Crystal record: CaMgO4 (P21/c)

The starting structure is that of MgO2 (Pa-3), with 1/2 of the Mg replaced by Ca in one ordered arrangement.

How was it computed?
Structure relaxed by PBEsol in our DFT code. Also run on that structure: the hybrid HSE06@PBE (GPAW). Relaxed separately: the machine-learned potential MACE-MPA-0.

Computing times, on virtual CPUs of a shared Intel Xeon (Granite Rapids) server
Method | k-points | One run
PBEsol (our DFT code) | 5×6×5 | 24 s on 1 CPU
r2SCAN (our DFT code) | 5×6×5 | 32 s on 1 CPU
HSE06@PBE (GPAW) | 3×3×3 | not given
MACE-MPA-0 | n/a | under 1 s on 1 CPU
One run is the wall time to compute the 12-atom cell from scratch, at fixed geometry with those k-points, plus any analysis of its bands, orbitals and charges, which differs between methods.

The HSE06@PBE k-mesh misses a band edge, which was reached by a step of 0.20 eV along the PBEsol bands.

What does the calculation predict?
Band gap (eV): PBEsol gives 3.51, HSE06@PBE gives 5.85
Formation energy (eV/atom): PBEsol gives −1.860, MACE-MPA-0 gives −1.959
Volume per atom (Å³): PBEsol gives 11.03, MACE-MPA-0 gives 11.56
Bulk modulus (GPa): PBEsol gives 113, MACE-MPA-0 gives 111
Harmonic-mean hole mass (m_e): PBEsol gives 1.95
Shear modulus (GPa): PBEsol gives 42, MACE-MPA-0 gives 41

In PBEsol the gap is indirect; the valence edge is mainly O p; the conduction edge is mainly O p and O s.

What is known of its stability?
At 0 K, PBEsol finds no imaginary vibration at the zone centre.

Where are the atoms?
{"space_group": "P21/c (No. 14)", "abc_angstrom": [5.106, 5.014, 5.168], "angles": [90, 91.05, 90], "sites": [["O", "4e", 0.3907, 0.4443, 0.4214], ["O", "4e", 0.0536, 0.9031, 0.4052], ["Mg", "2a", 0, 0, 0], ["Ca", "2d", 0.5, 0, 0.5]]}

Ca has 6 O at 2.28 to 2.37 Å; Mg has 6 O at 2.06 to 2.16 Å.